Relaxed structures from a DFT study of Be on Al's site in AlN (P63mc)

They can include metastable forms, forms that only their symmetry keeps from distorting, and reference structures, such as a clean host or a free molecule. Many lattices were held, and may come from another functional.

A supercell with the defect (35 Al, 1 Be and 36 N atoms, charge -1), relaxed in r2SCAN:
72
Lattice="9.3154 0 0 4.6577 8.0673 0 0 0 9.952" pbc="T T T"
Al 3.071 1.789 0.005
Al 6.245 1.789 0.005
Be 9.316 1.793 0.038
Al 4.658 4.482 0.01
Al 7.784 4.454 0.005
Al 10.847 4.454 0.005
Al 6.197 7.203 0.005
Al 9.316 7.171 0.006
Al 12.434 7.203 0.005
N 3.106 1.793 1.909
N 6.205 1.793 1.909
N 9.313 1.791 1.864
N 4.655 4.48 1.913
N 7.757 4.482 1.909
N 10.869 4.481 1.909
N 6.208 7.165 1.909
N 9.313 7.169 1.91
N 12.418 7.165 1.909
Al 1.529 0.91 2.457
Al 4.657 0.899 2.492
Al 7.786 0.91 2.457
Al 3.102 3.584 2.494
Al 6.213 3.584 2.494
Al 9.315 3.558 2.457
Al 4.657 6.278 2.494
Al 7.76 6.273 2.492
Al 10.87 6.273 2.492
N 1.555 0.898 4.377
N 4.66 0.899 4.397
N 7.765 0.898 4.377
N 3.107 3.587 4.397
N 6.213 3.587 4.397
N 9.318 3.588 4.377
N 4.66 6.277 4.397
N 7.765 6.277 4.397
N 10.871 6.277 4.397
Al 3.098 1.788 4.985
Al 6.218 1.788 4.985
Al 9.316 1.793 4.971
Al 4.658 4.482 4.986
Al 7.771 4.478 4.985
Al 10.86 4.478 4.985
Al 6.211 7.18 4.985
Al 9.316 7.171 4.987
Al 12.42 7.18 4.985
N 3.097 1.788 6.886
N 6.213 1.788 6.886
N 9.313 1.791 6.86
N 4.655 4.48 6.883
N 7.765 4.476 6.886
N 10.86 4.476 6.886
N 6.208 7.175 6.886
N 9.313 7.169 6.886
N 12.418 7.175 6.886
Al 1.531 0.909 7.518
Al 4.657 0.899 7.482
Al 7.784 0.909 7.518
Al 3.102 3.583 7.477
Al 6.213 3.583 7.477
Al 9.315 3.56 7.518
Al 4.657 6.278 7.477
Al 7.76 6.273 7.482
Al 10.87 6.273 7.482
N 1.515 0.922 9.396
N 4.66 0.904 9.378
N 7.805 0.922 9.396
N 9.318 3.541 9.396
N 3.111 3.589 9.372
N 6.209 3.589 9.372
N 4.66 6.273 9.372
N 7.761 6.274 9.378
N 10.875 6.274 9.378

A supercell with the defect (95 Al, 1 Be and 96 N atoms, charge -1), relaxed in r2SCAN:
192
Lattice="12.4205 0 0 6.2102 10.7565 0 0 0 14.928" pbc="T T T"
Al 3.063 1.79 0.007
Al 6.21 1.792 0.009
Al 9.358 1.79 0.007
Be 12.42 1.792 0.039
Al 10.892 4.446 0.007
Al 13.949 4.447 0.007
Al 4.653 4.479 0.01
Al 7.767 4.479 0.01
Al 6.21 7.176 0.01
Al 9.316 7.171 0.009
Al 12.42 7.164 0.009
Al 15.525 7.171 0.009
Al 7.744 9.899 0.007
Al 10.862 9.864 0.009
Al 13.979 9.864 0.009
Al 17.097 9.898 0.007
N 3.108 1.794 1.91
N 6.21 1.792 1.91
N 9.311 1.794 1.91
N 12.42 1.792 1.868
N 4.659 4.482 1.911
N 7.761 4.482 1.911
N 10.864 4.483 1.91
N 13.976 4.483 1.91
N 6.21 7.169 1.911
N 9.315 7.171 1.91
N 12.42 7.171 1.909
N 15.525 7.171 1.91
N 7.762 9.856 1.91
N 10.868 9.859 1.909
N 13.972 9.859 1.909
N 17.078 9.856 1.91
Al 1.528 0.911 2.456
Al 4.653 0.898 2.491
Al 7.767 0.898 2.491
Al 10.892 0.911 2.456
Al 3.102 3.584 2.491
Al 6.21 3.585 2.495
Al 9.319 3.584 2.491
Al 12.421 3.557 2.456
Al 4.657 6.275 2.495
Al 7.763 6.275 2.495
Al 10.868 6.27 2.491
Al 13.973 6.27 2.491
Al 6.21 8.968 2.491
Al 9.311 8.967 2.491
Al 12.42 8.964 2.494
Al 15.53 8.967 2.491
N 1.554 0.896 4.381
N 4.66 0.896 4.395
N 7.762 0.896 4.395
N 10.868 0.896 4.381
N 3.107 3.587 4.394
N 6.211 3.586 4.397
N 9.314 3.587 4.394
N 12.421 3.587 4.381
N 4.658 6.275 4.397
N 7.763 6.275 4.397
N 10.868 6.277 4.395
N 13.974 6.277 4.395
N 6.211 8.962 4.394
N 9.317 8.963 4.395
N 12.421 8.964 4.396
N 15.525 8.963 4.395
Al 3.1 1.791 4.972
Al 6.21 1.792 4.982
Al 9.32 1.791 4.972
Al 12.42 1.793 4.96
Al 4.656 4.481 4.983
Al 7.764 4.481 4.983
Al 10.872 4.479 4.972
Al 13.969 4.479 4.972
Al 6.21 7.173 4.983
Al 9.316 7.172 4.982
Al 12.42 7.17 4.982
Al 15.524 7.172 4.982
Al 7.762 9.865 4.972
Al 10.867 9.861 4.982
Al 13.974 9.86 4.982
Al 17.079 9.865 4.972
N 3.105 1.792 6.876
N 6.21 1.792 6.883
N 9.314 1.792 6.876
N 12.42 1.792 6.869
N 4.657 4.481 6.884
N 7.762 4.481 6.884
N 10.867 4.482 6.876
N 13.973 4.482 6.876
N 6.21 7.171 6.884
N 9.315 7.171 6.883
N 12.42 7.171 6.883
N 15.525 7.171 6.883
N 7.762 9.859 6.876
N 10.867 9.86 6.883
N 13.973 9.86 6.883
N 17.077 9.859 6.876
Al 1.551 0.897 7.463
Al 4.655 0.898 7.472
Al 7.765 0.898 7.472
Al 10.87 0.897 7.463
Al 3.102 3.584 7.47
Al 6.21 3.585 7.473
Al 9.318 3.584 7.47
Al 12.42 3.584 7.463
Al 4.657 6.275 7.473
Al 7.763 6.275 7.473
Al 10.868 6.272 7.472
Al 13.973 6.272 7.472
Al 6.21 8.967 7.47
Al 9.313 8.965 7.472
Al 12.42 8.964 7.473
Al 15.528 8.965 7.472
N 1.553 0.897 9.359
N 4.657 0.898 9.372
N 7.765 0.898 9.372
N 10.869 0.897 9.359
N 3.104 3.585 9.37
N 6.211 3.586 9.372
N 9.318 3.585 9.37
N 12.421 3.586 9.359
N 4.658 6.275 9.372
N 7.764 6.275 9.372
N 10.868 6.273 9.372
N 13.974 6.273 9.372
N 6.211 8.966 9.37
N 9.314 8.965 9.372
N 12.421 8.964 9.373
N 15.528 8.965 9.372
Al 3.098 1.79 9.969
Al 6.21 1.792 9.965
Al 9.322 1.79 9.969
Al 12.42 1.793 9.961
Al 4.655 4.48 9.963
Al 7.765 4.48 9.963
Al 10.873 4.477 9.969
Al 13.968 4.477 9.969
Al 6.21 7.174 9.963
Al 9.316 7.171 9.965
Al 12.42 7.169 9.965
Al 15.525 7.171 9.965
Al 7.761 9.867 9.969
Al 10.866 9.861 9.965
Al 13.974 9.861 9.965
Al 17.08 9.867 9.969
N 12.42 1.792 11.84
N 3.097 1.79 11.864
N 6.21 1.791 11.863
N 9.322 1.79 11.864
N 4.656 4.481 11.86
N 7.763 4.481 11.86
N 10.873 4.476 11.864
N 13.967 4.476 11.864
N 6.21 7.172 11.86
N 9.316 7.171 11.863
N 12.42 7.17 11.862
N 15.524 7.171 11.863
N 7.76 9.867 11.864
N 10.867 9.86 11.862
N 13.973 9.86 11.862
N 17.08 9.867 11.864
Al 1.529 0.91 12.499
Al 4.65 0.899 12.458
Al 7.77 0.899 12.458
Al 10.892 0.91 12.499
Al 3.1 3.583 12.457
Al 6.21 3.585 12.453
Al 9.32 3.582 12.457
Al 12.421 3.558 12.499
Al 4.657 6.275 12.453
Al 7.763 6.275 12.453
Al 10.87 6.267 12.458
Al 13.971 6.267 12.458
Al 6.21 8.969 12.457
Al 9.309 8.969 12.458
Al 12.42 8.964 12.454
Al 15.531 8.969 12.458
N 3.109 3.588 14.349
N 6.211 3.587 14.35
N 9.312 3.588 14.349
N 4.66 6.274 14.35
N 7.762 6.274 14.35
N 6.211 8.96 14.349
N 1.51 0.922 14.374
N 4.651 0.901 14.353
N 7.77 0.901 14.353
N 10.912 0.922 14.374
N 12.421 3.536 14.374
N 10.868 6.266 14.353
N 13.974 6.266 14.353
N 9.308 8.968 14.353
N 12.421 8.964 14.351
N 15.534 8.968 14.353

A supercell with the defect (35 Al, 1 Be and 36 N atoms, charge -1), relaxed in HSE06 with r2SCAN's correction to the forces for the k-mesh:
72
Lattice="9.3133 0 0 4.6567 8.0656 0 0 0 9.9491" pbc="T T T"
Al 3.069 1.789 0.004
Al 6.245 1.789 0.004
Be 9.314 1.793 0.038
Al 4.657 4.481 0.01
Al 7.782 4.452 0.005
Al 10.845 4.452 0.005
Al 6.195 7.202 0.005
Al 9.313 7.17 0.006
Al 12.432 7.202 0.004
N 3.105 1.792 1.909
N 6.203 1.792 1.909
N 9.311 1.79 1.86
N 4.654 4.479 1.913
N 7.755 4.48 1.909
N 10.867 4.48 1.909
N 6.206 7.163 1.909
N 9.311 7.167 1.91
N 12.415 7.163 1.909
Al 1.528 0.91 2.454
Al 4.656 0.899 2.491
Al 7.785 0.91 2.454
Al 3.101 3.583 2.493
Al 6.212 3.583 2.493
Al 9.313 3.557 2.454
Al 4.656 6.277 2.493
Al 7.758 6.271 2.491
Al 10.868 6.271 2.491
N 1.555 0.898 4.375
N 4.659 0.899 4.396
N 7.763 0.898 4.375
N 3.106 3.587 4.397
N 6.212 3.587 4.397
N 9.316 3.587 4.375
N 4.659 6.276 4.397
N 7.763 6.275 4.396
N 10.868 6.275 4.396
Al 3.097 1.788 4.983
Al 6.217 1.788 4.983
Al 9.314 1.793 4.968
Al 4.657 4.481 4.984
Al 7.77 4.477 4.983
Al 10.857 4.477 4.983
Al 6.209 7.179 4.983
Al 9.314 7.17 4.985
Al 12.418 7.179 4.983
N 3.096 1.787 6.884
N 6.212 1.787 6.884
N 9.311 1.79 6.856
N 4.654 4.479 6.881
N 7.764 4.475 6.884
N 10.858 4.475 6.884
N 6.206 7.173 6.884
N 9.311 7.167 6.884
N 12.416 7.173 6.884
Al 1.529 0.909 7.517
Al 4.656 0.899 7.48
Al 7.783 0.909 7.516
Al 3.101 3.583 7.475
Al 6.212 3.583 7.475
Al 9.313 3.558 7.516
Al 4.656 6.277 7.475
Al 7.759 6.272 7.48
Al 10.868 6.272 7.48
N 1.511 0.924 9.394
N 4.659 0.904 9.376
N 7.807 0.923 9.394
N 9.316 3.536 9.394
N 3.11 3.589 9.369
N 6.208 3.589 9.369
N 4.659 6.271 9.369
N 7.759 6.273 9.376
N 10.873 6.273 9.376

A supercell with the defect (35 Al, 1 Be and 36 N atoms, charge -1), relaxed in PBEsol with r2SCAN's correction to the forces for the k-mesh:
72
Lattice="9.3391 0 0 4.6695 8.0879 0 0 0 9.9644" pbc="T T T"
Al 3.077 1.794 0.004
Al 6.262 1.793 0.004
Be 9.339 1.798 0.039
Al 4.67 4.494 0.009
Al 7.805 4.464 0.004
Al 10.874 4.464 0.004
Al 6.212 7.223 0.004
Al 9.339 7.19 0.006
Al 12.467 7.223 0.004
N 3.114 1.797 1.912
N 6.22 1.797 1.912
N 9.336 1.795 1.857
N 4.667 4.491 1.917
N 7.776 4.493 1.912
N 10.896 4.493 1.912
N 6.223 7.183 1.912
N 9.336 7.187 1.914
N 12.449 7.183 1.912
Al 1.532 0.913 2.456
Al 4.669 0.902 2.494
Al 7.807 0.912 2.456
Al 3.11 3.593 2.497
Al 6.229 3.592 2.497
Al 9.339 3.566 2.456
Al 4.669 6.294 2.497
Al 7.779 6.289 2.494
Al 10.898 6.289 2.494
N 1.559 0.901 4.38
N 4.672 0.902 4.404
N 7.785 0.901 4.38
N 3.115 3.597 4.405
N 6.23 3.597 4.405
N 9.342 3.597 4.38
N 4.672 6.294 4.405
N 7.785 6.293 4.404
N 10.899 6.293 4.404
Al 3.105 1.792 4.99
Al 6.235 1.792 4.99
Al 9.339 1.798 4.973
Al 4.67 4.494 4.991
Al 7.792 4.489 4.99
Al 10.887 4.489 4.99
Al 6.227 7.199 4.99
Al 9.339 7.19 4.992
Al 12.452 7.199 4.99
N 3.104 1.791 6.896
N 6.23 1.791 6.896
N 9.336 1.795 6.866
N 4.667 4.491 6.893
N 7.786 4.487 6.896
N 10.886 4.487 6.896
N 6.223 7.194 6.896
N 9.336 7.187 6.896
N 12.449 7.194 6.896
Al 1.533 0.912 7.529
Al 4.669 0.901 7.491
Al 7.805 0.912 7.529
Al 3.109 3.592 7.486
Al 6.229 3.592 7.486
Al 9.339 3.567 7.529
Al 4.669 6.294 7.486
Al 7.78 6.289 7.491
Al 10.898 6.289 7.491
N 1.509 0.93 9.413
N 4.672 0.907 9.392
N 7.835 0.93 9.413
N 9.342 3.539 9.413
N 3.119 3.599 9.384
N 6.225 3.599 9.384
N 4.672 6.289 9.385
N 7.78 6.29 9.392
N 10.903 6.29 9.392
